Relaxed structures: In3AlAs4

Films of In3AlAs4 with (010) faces were cut to different thicknesses. Each has the bulk's composition, and bare surfaces. Indices refer to the conventional cell of the ordered crystal (Cm). On the cubic axes of the simpler crystal in which Al and In aren't told apart, (010) is of the type {110}. The in-plane lattice was held at the bulk's, and all atoms relaxed.

In3AlAs4 (Cm), relaxed in LDA (GPAW):
{"group": "Cm", "cell": {"a": 13.867, "b": 4.185, "c": 7.243, "beta": 100.03}, "sites": [["Al", "2a", 0.1881, 0.5, 0.5628], ["As", "2a", 0.0097, 0.5, 0.5037], ["As", "2a", 0.2439, 0, 0.7336], ["As", "2a", 0.2488, 0.5, 0.2639], ["As", "2a", 0.4977, 0.5, 0.999], ["In", "2a", 0.1879, 0, 0.062], ["In", "2a", 0.4348, 0, 0.8071], ["In", "2a", 0.4392, 0.5, 0.3179]]}

The (010) surface of In3AlAs4 (Cm), 4.2 Å film, relaxed in LDA (GPAW):
16
Lattice="7.2427 -0.0002 0 -2.4139 13.6551 0 0 0 15.099" pbc="T T F"
As 5.865 6.749 6.094
As 1.102 3.308 6.249
As 3.329 10.183 6.309
As 1.038 13.376 6.284
In 6.212 4.433 7.193
In 3.789 7.798 7.213
In 1.431 0.975 7.313
Al 1.379 11.212 7.32
Al 2.586 4.384 7.778
In 0.224 7.802 7.786
In 4.996 0.971 7.886
In 5.005 11.26 7.906
As 4.536 3.356 8.79
As 2.245 6.548 8.815
As -0.105 10.136 8.85
As 4.658 13.577 9.005

The (010) surface of In3AlAs4 (Cm), 6.3 Å film, relaxed in LDA (GPAW):
24
Lattice="7.2427 -0.0002 0 -2.4139 13.6551 0 0 0 17.198" pbc="T T F"
As -1.181 6.899 6.203
As 1.281 13.512 6.229
As 3.498 10.306 6.253
As 1.351 3.505 6.351
In 1.458 0.974 6.86
In 6.226 4.412 6.891
In 3.734 7.803 6.855
Al 1.37 11.211 6.966
In 4.592 0.664 8.599
As 4.563 3.311 8.599
Al 2.208 4.1 8.599
As 2.231 6.579 8.599
In -0.221 7.53 8.599
As -0.134 10.177 8.599
In 4.555 10.943 8.599
As 4.676 13.553 8.599
Al 1.37 11.211 10.232
In 1.458 0.974 10.338
In 6.226 4.412 10.307
In 3.734 7.803 10.343
As 1.351 3.505 10.847
As 3.498 10.306 10.945
As -1.181 6.899 10.995
As 1.281 13.512 10.969

The (010) surface of In3AlAs4 (Cm), 8.4 Å film, relaxed in LDA (GPAW):
32
Lattice="7.2427 -0.0002 0 -2.4139 13.6551 0 0 0 19.2969" pbc="T T F"
As -1.173 6.897 6.141
As 1.248 13.499 6.185
As 1.329 3.493 6.339
As 3.507 10.308 6.27
In 1.495 0.996 6.998
In 6.262 4.462 6.999
In 3.818 7.838 6.981
Al 1.433 11.263 7.091
In 4.672 0.736 8.432
In -0.09 7.62 8.413
Al 2.275 4.163 8.488
In 4.687 11.003 8.5
As 4.598 3.347 8.626
As 2.307 6.616 8.67
As -0.041 10.227 8.71
As 4.717 13.599 8.703
As 1.166 3.4 10.587
As 5.924 6.772 10.594
As 1.1 13.444 10.627
As 3.391 10.175 10.671
In 5.894 4.175 10.797
Al 1.068 10.99 10.809
In 1.117 0.792 10.884
In 3.465 7.563 10.865
Al 2.64 4.435 12.206
In 5.025 1.01 12.316
In 0.288 7.824 12.299
In 5.055 11.29 12.298
As 4.714 3.481 13.027
As 0.122 10.32 12.958
As 2.455 6.671 13.112
As 0.034 0.069 13.156

The (010) surface of In3AlAs4 (Cm), 10.5 Å film, relaxed in LDA (GPAW):
40
Lattice="7.2427 -0.0002 0 -2.4139 13.6551 0 0 0 21.3959" pbc="T T F"
As -1.134 6.926 6.184
As 1.312 13.526 6.209
As 3.533 10.332 6.266
As 1.379 3.54 6.4
In 1.546 1.026 6.941
In 3.83 7.857 6.935
In 6.29 4.484 6.996
Al 1.452 11.271 7.068
In 4.689 0.736 8.498
In -0.103 7.617 8.501
In 4.685 11.009 8.527
As 4.614 3.349 8.598
Al 2.296 4.173 8.58
As 2.3 6.622 8.59
As 4.738 13.603 8.59
As -0.045 10.231 8.664
In 1.161 0.815 10.698
As 1.236 3.438 10.698
In 5.948 4.188 10.698
As 5.957 6.806 10.698
In 3.477 7.602 10.698
As 3.429 10.215 10.698
Al 1.098 11.02 10.698
As 1.16 13.476 10.698
As -0.045 10.231 12.732
As 4.614 3.349 12.798
Al 2.296 4.173 12.816
As 2.3 6.622 12.806
As 4.738 13.603 12.806
In 4.689 0.736 12.898
In -0.103 7.617 12.895
In 4.685 11.009 12.869
Al 1.452 11.271 14.328
In 6.29 4.484 14.4
In 1.546 1.026 14.455
In 3.83 7.857 14.461
As 1.379 3.54 14.996
As 3.533 10.332 15.129
As -1.134 6.926 15.212
As 1.312 13.526 15.187
